Relaxed structures: BaCaRu2O8

In BaCaRu2O8, one O atom in 24 (4-fold site) was replaced by N or Cl. All runs used one cell of 36 atoms, in which the atoms and the lattice relaxed.

BaCaRu2O8 (P-1), spin-polarized, relaxed in HSE06:
{"group": "P-1", "cell": {"a": 5.4, "b": 5.4, "c": 8.137, "alpha": 70.62, "beta": 70.62, "gamma": 60.02}, "sites": [["Ba", "1a", 0, 0, 0], ["Ca", "1h", 0.5, 0.5, 0.5], ["O", "2i", 0.079, 0.7874, 0.6849], ["O", "2i", 0.2123, 0.5516, 0.3151], ["O", "2i", 0.3247, 0.3247, 0.026], ["O", "2i", 0.4486, 0.0789, 0.6848], ["Ru", "2i", 0.2469, 0.2469, 0.2595]]}

BaCaRu2O8 (started in P-1), spin-polarized, relaxed in PBEsol:
{"group": "R-3", "cell": {"a": 5.335, "c": 22.072}, "sites": [["Ba", "3a", 0, 0, 0], ["Ca", "3b", 0, 0, 0.5], ["O", "6c", 0, 0, 0.3272], ["O", "18f", 0.0008, 0.6443, 0.5617], ["Ru", "6c", 0, 0, 0.2468]]}

BaCaRu2O8 (started in P-1), spin-polarized, relaxed in r2SCAN:
{"group": "R-3", "cell": {"a": 5.374, "c": 22.233}, "sites": [["Ba", "3a", 0, 0, 0], ["Ca", "3b", 0, 0, 0.5], ["O", "6c", 0, 0, 0.3262], ["O", "18f", 0.0028, 0.3574, 0.4387], ["Ru", "6c", 0, 0, 0.2465]]}

N substituting for O (4-fold site) in BaCaRu2O8 (P-1), 1 in 24, spin-polarized, relaxed in HSE06:
36
Lattice="2.7046 -1.5846 -7.5443 -0.0006 -9.4053 -0.0215 -8.0712 4.7021 0.0262" pbc="T T T"
Ba -0.143 -6.257 -7.49
Ba 2.62 -10.906 -7.434
N -5.217 0.084 -7.415
O -2.629 -4.633 -7.255
O -0.083 -0.079 -7.286
Ru -5.276 -0.084 -5.786
Ru -2.675 -4.674 -5.488
Ru -0.067 -0.004 -5.523
O 1.057 -4.822 -5.367
O 0.741 -7.896 -5.194
O -4.433 -1.491 -5.173
O 0.891 -1.435 -5.161
O -1.809 -6.151 -5.116
O -4.389 -4.73 -5.128
O -1.82 -3.199 -5.096
O -1.758 -0.064 -5.102
O -4.718 1.481 -5.117
Ca 0.212 -3.249 -3.838
Ca -5.431 -3.099 -3.756
Ca -2.809 1.574 -3.737
O -0.919 -1.595 -2.515
O -0.85 -7.768 -2.4
O -6.318 -4.82 -2.415
O -0.891 -4.804 -2.397
O -3.49 -3.119 -2.399
O -3.54 -0.197 -2.394
O -3.7 -6.159 -2.325
O -6.415 -1.512 -2.333
O -6.093 1.621 -2.259
Ru -2.594 -1.648 -2.065
Ru -0.058 -6.273 -1.938
Ru -5.404 -6.218 -1.891
O -2.597 -1.611 -0.296
O -0.067 -6.303 -0.186
O -5.386 -6.082 -0.144
Ba -5.162 -0.198 -0.085

N substituting for O (4-fold site) in BaCaRu2O8 (P-1), 1 in 24, spin-polarized, relaxed in PBEsol:
36
Lattice="2.6604 -1.5672 -7.3572 0.0056 -9.2959 -0.0201 -7.9715 4.6528 0.0135" pbc="T T T"
Ba 2.607 -10.806 -7.298
Ba -0.111 -6.166 -7.327
N -5.193 0.092 -7.323
O -0.073 -0.083 -7.183
O -2.609 -4.588 -7.135
Ru -5.218 -0.076 -5.666
Ru -2.644 -4.627 -5.351
Ru -0.065 -0.004 -5.404
O 1.011 -4.801 -5.204
O 0.72 -7.754 -5.067
O -4.32 -1.488 -5.079
O -1.731 -6.096 -4.984
O -4.375 -4.717 -5.001
O -1.806 -3.117 -4.971
O 0.922 -1.431 -5.035
O -1.784 -0.099 -5.012
O -4.694 1.511 -4.987
Ca 0.202 -3.206 -3.729
Ca -5.36 -3.053 -3.684
Ca -2.776 1.548 -3.665
O -3.437 -3.13 -2.351
O -0.871 -1.521 -2.446
O -0.833 -7.727 -2.335
O -3.607 -6.059 -2.279
O -6.276 -4.733 -2.34
O -0.94 -4.724 -2.314
O -6.306 -1.445 -2.298
O -3.556 -0.179 -2.34
O -6.016 1.562 -2.187
Ru -2.57 -1.622 -2.017
Ru -0.061 -6.197 -1.892
Ru -5.325 -6.141 -1.85
O -2.572 -1.604 -0.231
O -0.056 -6.22 -0.121
O -5.326 -6.021 -0.083
Ba -5.135 -0.171 -0.045

N substituting for O (4-fold site) in BaCaRu2O8 (P-1), 1 in 24, spin-polarized, relaxed in r2SCAN:
36
Lattice="2.6831 -1.5708 -7.4108 0.0082 -9.3497 -0.0125 -8.0432 4.6819 0.0084" pbc="T T T"
Ba 2.645 -10.848 -7.353
Ba -0.103 -6.233 -7.377
N -5.245 0.085 -7.347
O -2.657 -4.626 -7.177
O -0.06 -0.037 -7.207
Ru -5.271 -0.068 -5.696
Ru -2.671 -4.652 -5.395
Ru -0.055 0.004 -5.428
O 1.031 -4.819 -5.229
O 0.736 -7.806 -5.069
O -4.375 -1.471 -5.09
O 0.92 -1.43 -5.065
O -1.764 -6.123 -5.022
O -4.398 -4.729 -5.027
O -1.829 -3.145 -5.018
O -1.775 -0.089 -5.043
O -4.719 1.516 -5.033
Ca 0.182 -3.217 -3.762
Ca -5.397 -3.067 -3.695
Ca -2.795 1.557 -3.696
O -0.897 -1.531 -2.455
O -0.836 -7.755 -2.35
O -6.317 -4.766 -2.35
O -3.461 -3.13 -2.363
O -3.572 -0.179 -2.358
O -3.655 -6.108 -2.305
O -0.942 -4.762 -2.349
O -6.374 -1.454 -2.319
O -6.079 1.582 -2.243
Ru -2.596 -1.624 -2.02
Ru -5.374 -6.186 -1.879
Ru -0.057 -6.227 -1.915
O -2.6 -1.597 -0.237
O -0.056 -6.238 -0.145
O -5.366 -6.101 -0.11
Ba -5.189 -0.144 -0.047

Cl substituting for O (4-fold site) in BaCaRu2O8 (P-1), 1 in 24, spin-polarized, relaxed in HSE06:
36
Lattice="2.7792 -1.5545 -7.584 -0.0309 -9.4547 0.0158 -8.1699 4.7006 0.0536" pbc="T T T"
Ba 2.496 -10.848 -7.492
Ba -0.059 -6.355 -7.408
O -2.597 -4.619 -7.33
O 0.017 0 -7.236
Ru -2.715 -4.672 -5.583
Ru -0.024 0.018 -5.463
O 1.03 -4.778 -5.292
Ru -5.325 -0.051 -5.315
O -1.815 -6.125 -5.168
O -4.42 -4.758 -5.185
O -4.627 1.554 -5.156
O 0.762 -7.932 -5.088
O -1.894 -3.186 -5.128
O -4.556 -1.588 -5.057
O 0.903 -1.43 -5.118
O -1.734 -0.033 -5.124
Ca -2.759 -7.771 -3.756
Ca 0.096 -3.261 -3.839
Ca -5.464 -3.229 -3.672
O -0.991 -1.567 -2.51
O -3.605 -0.136 -2.517
O -0.828 -7.838 -2.405
O -3.778 -6.194 -2.357
O -0.891 -4.9 -2.425
O -6.162 1.611 -2.352
O -6.392 -4.885 -2.296
O -3.531 -3.086 -2.33
O -6.472 -1.578 -2.29
Ru -2.681 -1.578 -2.09
Ru -0.016 -6.336 -1.954
Ru -5.468 -6.31 -1.869
O -2.682 -1.378 -0.332
O -0.117 -6.436 -0.206
O -5.336 -6.316 -0.127
Ba -5.162 -0.09 -0.04
Cl -8.126 1.497 0.032

Cl substituting for O (4-fold site) in BaCaRu2O8 (P-1), 1 in 24, spin-polarized, relaxed in PBEsol:
36
Lattice="2.7292 -1.5464 -7.3409 -0.0449 -9.3695 0.0027 -8.0463 4.6459 0.0499" pbc="T T T"
Ba 2.521 -1.427 -7.306
Ba -0.049 -6.313 -7.234
O -2.556 -4.612 -7.179
O 0.016 0.009 -7.099
Ru -2.679 -4.661 -5.412
Ru -0.028 0.013 -5.311
O 0.998 -4.792 -5.067
Ru -5.228 -0.069 -5.096
O 0.726 -7.819 -4.953
O -1.733 -6.102 -4.995
O -4.401 -4.785 -5.027
O -1.885 -3.134 -4.977
O 0.933 -1.436 -4.972
O -1.756 -0.075 -4.973
O -4.57 1.576 -4.994
O -4.407 -1.62 -4.94
Ca 0.075 -3.219 -3.714
Ca -2.735 -7.717 -3.64
Ca -5.391 -3.218 -3.583
O -3.661 -0.14 -2.481
O -0.958 -1.502 -2.422
O -0.816 -7.806 -2.329
O -3.706 -6.107 -2.274
O -0.946 -4.827 -2.323
O -3.475 -3.128 -2.259
O -6.073 1.543 -2.271
O -6.384 -4.834 -2.223
O -6.332 -1.525 -2.25
Ru -2.679 -1.567 -2.044
Ru -0.013 -6.27 -1.915
Ru -5.374 3.111 -1.817
O -2.682 -1.355 -0.269
O -0.076 -6.367 -0.147
O -5.301 -6.251 -0.054
Ba -5.157 -0.104 -0.005
Cl -8.03 1.49 0.01

Cl substituting for O (4-fold site) in BaCaRu2O8 (P-1), 1 in 24, spin-polarized, relaxed in r2SCAN:
36
Lattice="2.7302 -1.5611 -7.3998 -0.0226 -9.4373 0.0066 -8.1097 4.699 0.0259" pbc="T T T"
Ba 2.594 -10.86 -7.361
Ba -0.068 -6.32 -7.3
O -2.662 -4.687 -7.202
O 0.008 0.006 -7.18
Ru -2.712 -4.697 -5.429
Ru -0.029 0.011 -5.399
Ru -5.287 -0.045 -5.152
O 0.996 -4.811 -5.095
O 0.737 -7.89 -5.01
O -1.772 -6.144 -5.029
O -4.435 -4.801 -5.043
O -1.906 -3.171 -5.032
O -4.472 -1.599 -4.999
O 0.928 -1.431 -5.03
O -1.754 -0.075 -5.035
O -4.604 1.585 -5.02
Ca 0.069 -3.213 -3.754
Ca -2.716 -7.798 -3.667
Ca -5.447 -3.214 -3.63
O -3.663 -0.142 -2.475
O -0.783 -7.836 -2.35
O -0.938 -4.855 -2.364
O -0.987 -1.512 -2.437
O -3.711 -6.162 -2.317
O -6.388 -4.871 -2.268
O -3.504 -3.128 -2.312
O -6.382 -1.505 -2.3
O -6.123 1.582 -2.333
Ru -2.701 -1.578 -2.037
Ru -0.003 -6.29 -1.941
Ru -5.402 3.135 -1.875
O -2.726 -1.431 -0.264
O -0.035 -6.366 -0.173
O -5.342 -6.292 -0.106
Ba -5.239 -0.101 -0.003
Cl -8.091 1.546 -0.002
